Relaxed structures: Cd2SSe

Films of Cd2SSe with (100) faces were cut to different thicknesses. Each has the bulk's composition, and bare surfaces. Indices refer to the conventional cell of the ordered crystal (Pmmn). On the cubic axes of the simpler crystal in which S and Se aren't told apart, (100) is of the type {110}. The in-plane lattice was held at the bulk's, and all atoms relaxed.

Cd2SSe (Pmmn), relaxed in r2SCAN:
{"group": "Pmmn", "origin": 2, "cell": {"a": 3.933, "b": 5.578, "c": 7.882}, "sites": [["Cd", "2a", 0.25, 0.25, 0.1357], ["Cd", "2a", 0.25, 0.25, 0.6165], ["S", "2b", 0.25, 0.75, 0.6211], ["Se", "2b", 0.25, 0.75, 0.1272]]}

Cd2SSe (Pmmn), relaxed in r2SCAN+D3(BJ)-ATM:
{"group": "Pmmn", "origin": 2, "cell": {"a": 3.916, "b": 5.554, "c": 7.847}, "sites": [["Cd", "2a", 0.25, 0.25, 0.1357], ["Cd", "2a", 0.25, 0.25, 0.6165], ["S", "2b", 0.25, 0.75, 0.6212], ["Se", "2b", 0.25, 0.75, 0.1271]]}

The (100) surface of Cd2SSe (Pmmn), 3.9 Å film, relaxed in r2SCAN:
8
Lattice="5.5786 0 0 0 7.8817 0 0 0 14.9446" pbc="T T F"
Se 2.789 0.937 6.195
S 2.789 4.973 6.484
Cd 0 0.949 6.924
Cd 0 4.955 7.077
Cd 2.789 2.926 7.867
Cd 2.789 6.933 8.021
S 0 2.909 8.46
Se 0 6.945 8.749

The (100) surface of Cd2SSe (Pmmn), 3.9 Å film, relaxed in PBEsol:
8
Lattice="5.5237 0 0 0 7.8052 0 0 0 14.9446" pbc="T T F"
Se 2.762 0.91 6.182
S 2.762 4.942 6.51
Cd 0 0.921 6.899
Cd 0 4.92 7.1
Cd 2.762 2.886 7.845
Cd 2.762 6.884 8.046
S 0 2.863 8.435
Se 0 6.895 8.763

The (100) surface of Cd2SSe (Pmmn), 3.9 Å film, relaxed in r2SCAN+D3(BJ)-ATM:
8
Lattice="5.5539 0 0 0 7.8522 0 0 0 14.9446" pbc="T T F"
Se 2.777 0.937 6.193
S 2.777 4.951 6.476
Cd 0 0.946 6.922
Cd 0 4.936 7.063
Cd 2.777 2.916 7.881
Cd 2.777 6.906 8.022
S 0 2.901 8.468
Se 0 6.915 8.752

The (100) surface of Cd2SSe (Pmmn), 5.8 Å film, relaxed in r2SCAN:
12
Lattice="5.5786 0 0 0 7.8817 0 0 0 16.8892" pbc="T T F"
Se 2.789 0.985 6.443
S 2.789 4.9 6.547
Cd 0 1.069 6.585
Cd 0 4.873 6.646
S 0 2.958 8.445
Cd 2.789 2.995 8.445
Cd 2.789 6.824 8.445
Se 0 6.922 8.445
Cd 0 4.873 10.243
Cd 0 1.069 10.305
S 2.789 4.9 10.342
Se 2.789 0.985 10.446

The (100) surface of Cd2SSe (Pmmn), 5.8 Å film, relaxed in PBEsol:
12
Lattice="5.5237 0 0 0 7.8052 0 0 0 16.8892" pbc="T T F"
Se 2.762 0.966 6.471
Cd 0 1.07 6.586
S 2.762 4.847 6.568
Cd 0 4.829 6.661
S 0 2.93 8.445
Cd 2.762 2.96 8.445
Cd 2.762 6.75 8.445
Se 0 6.868 8.445
Cd 0 4.829 10.228
Cd 0 1.07 10.303
S 2.762 4.847 10.322
Se 2.762 0.966 10.418

The (100) surface of Cd2SSe (Pmmn), 5.8 Å film, relaxed in r2SCAN+D3(BJ)-ATM:
12
Lattice="5.5539 0 0 0 7.8522 0 0 0 16.8892" pbc="T T F"
Se 2.777 0.979 6.441
S 2.777 4.881 6.546
Cd 0 1.066 6.583
Cd 0 4.856 6.643
S 0 2.948 8.445
Cd 2.777 2.981 8.445
Cd 2.777 6.798 8.445
Se 0 6.897 8.445
Cd 0 4.856 10.246
Cd 0 1.066 10.306
S 2.777 4.881 10.344
Se 2.777 0.979 10.448

The (100) surface of Cd2SSe (Pmmn), 7.8 Å film, relaxed in r2SCAN:
16
Lattice="5.5786 0 0 0 7.8817 0 0 0 18.8338" pbc="T T F"
Se 2.789 1.058 6.28
S 2.789 4.91 6.423
Cd 0 1.07 6.805
Cd 0 4.884 6.775
Cd 2.789 6.896 8.006
Cd 2.789 3.016 8.153
S 0 2.997 8.469
Se 0 6.899 8.498
Se 2.789 0.983 10.336
S 2.789 4.885 10.365
Cd 0 4.866 10.68
Cd 0 0.986 10.827
Cd 2.789 6.812 12.029
Cd 2.789 2.998 12.059
S 0 2.972 12.411
Se 0 6.824 12.554

The (100) surface of Cd2SSe (Pmmn), 7.8 Å film, relaxed in PBEsol:
16
Lattice="5.5237 0 0 0 7.8052 0 0 0 18.8338" pbc="T T F"
Se 2.762 1.036 6.324
S 2.762 4.852 6.454
Cd 0 1.06 6.83
Cd 0 4.83 6.8
Cd 2.762 6.813 8.044
Cd 2.762 2.982 8.181
S 0 2.964 8.503
Se 0 6.83 8.526
Se 2.762 0.975 10.308
S 2.762 4.841 10.331
Cd 0 4.823 10.653
Cd 0 0.993 10.79
Cd 2.762 2.975 12.034
Cd 2.762 6.745 12.004
S 0 2.953 12.38
Se 0 6.769 12.51

The (100) surface of Cd2SSe (Pmmn), 7.8 Å film, relaxed in r2SCAN+D3(BJ)-ATM:
16
Lattice="5.5539 0 0 0 7.8522 0 0 0 18.8338" pbc="T T F"
Se 2.777 1.051 6.289
S 2.777 4.893 6.429
Cd 0 1.066 6.807
Cd 0 4.866 6.777
Cd 2.777 6.867 8.029
Cd 2.777 3.006 8.168
S 0 2.986 8.481
Se 0 6.873 8.508
Se 2.777 0.979 10.326
S 2.777 4.867 10.353
Cd 0 4.846 10.666
Cd 0 0.985 10.805
Cd 2.777 6.786 12.027
Cd 2.777 2.986 12.057
S 0 2.959 12.405
Se 0 6.802 12.545
